Relaxed structures: NiPt3Si4

Biaxial strain was applied to NiPt3Si4 in the (001) plane. Positive strain is tensile. Indices refer to the conventional cell of the ordered crystal (Pm). The atoms and the rest of the lattice relaxed, so that the only stress is the imposed one.

NiPt3Si4 (Pm), -2.4% biaxial strain in the (001) plane, relaxed in PBE (VASP):
{"group": "Pm", "cell": {"a": 5.371, "b": 3.485, "c": 6.098, "beta": 90.25}, "sites": [["Ni", "1b", 0.5033, 0.5, 0.3024], ["Pt", "1a", 0.0011, 0, 0.8082], ["Pt", "1a", 0.4988, 0, 0.6834], ["Pt", "1b", 0.0043, 0.5, 0.2], ["Si", "1a", 0.3331, 0, 0.0892], ["Si", "1a", 0.8063, 0, 0.4107], ["Si", "1b", 0.1855, 0.5, 0.5715], ["Si", "1b", 0.6675, 0.5, 0.9346]]}

NiPt3Si4 (Pm), -1.2% biaxial strain in the (001) plane, relaxed in PBE (VASP):
{"group": "Pm", "cell": {"a": 5.437, "b": 3.528, "c": 6.017, "beta": 90.23}, "sites": [["Ni", "1b", 0.5021, 0.5, 0.3027], ["Pt", "1a", 0.002, 0, 0.8079], ["Pt", "1a", 0.4994, 0, 0.6829], ["Pt", "1b", 0.003, 0.5, 0.1991], ["Si", "1a", 0.332, 0, 0.0916], ["Si", "1a", 0.8086, 0, 0.4096], ["Si", "1b", 0.1859, 0.5, 0.5739], ["Si", "1b", 0.667, 0.5, 0.9323]]}

NiPt3Si4 (Pm), +1.2% biaxial strain in the (001) plane, relaxed in PBE (VASP):
{"group": "Pm", "cell": {"a": 5.569, "b": 3.614, "c": 5.873, "beta": 90.18}, "sites": [["Ni", "1b", 0.4983, 0.5, 0.3025], ["Pt", "1a", 0.0047, 0, 0.8075], ["Pt", "1a", 0.5013, 0, 0.6816], ["Pt", "1b", 0.9994, 0.5, 0.1982], ["Si", "1a", 0.3301, 0, 0.096], ["Si", "1a", 0.813, 0, 0.4079], ["Si", "1b", 0.187, 0.5, 0.5786], ["Si", "1b", 0.6663, 0.5, 0.9275]]}

NiPt3Si4 (Pm), +2.4% biaxial strain in the (001) plane, relaxed in PBE (VASP):
{"group": "Pm", "cell": {"a": 5.635, "b": 3.657, "c": 5.806, "beta": 90.17}, "sites": [["Ni", "1b", 0.4957, 0.5, 0.3021], ["Pt", "1a", 0.0066, 0, 0.8074], ["Pt", "1a", 0.5027, 0, 0.6808], ["Pt", "1b", 0.9971, 0.5, 0.198], ["Si", "1a", 0.3295, 0, 0.098], ["Si", "1a", 0.8153, 0, 0.4075], ["Si", "1b", 0.1874, 0.5, 0.5809], ["Si", "1b", 0.6658, 0.5, 0.9252]]}

NiPt3Si4 (Pm), +2.4% biaxial strain in the (001) plane, other dimensions held, relaxed in PBE (VASP):
{"group": "Pm", "cell": {"a": 5.635, "b": 3.657, "c": 5.942, "beta": 90.21}, "sites": [["Ni", "1b", 0.4942, 0.5, 0.2999], ["Pt", "1a", 0.0084, 0, 0.8066], ["Pt", "1a", 0.5049, 0, 0.6828], ["Pt", "1b", 0.9955, 0.5, 0.2003], ["Si", "1a", 0.3271, 0, 0.095], ["Si", "1a", 0.8132, 0, 0.4093], ["Si", "1b", 0.189, 0.5, 0.5788], ["Si", "1b", 0.6677, 0.5, 0.9272]]}
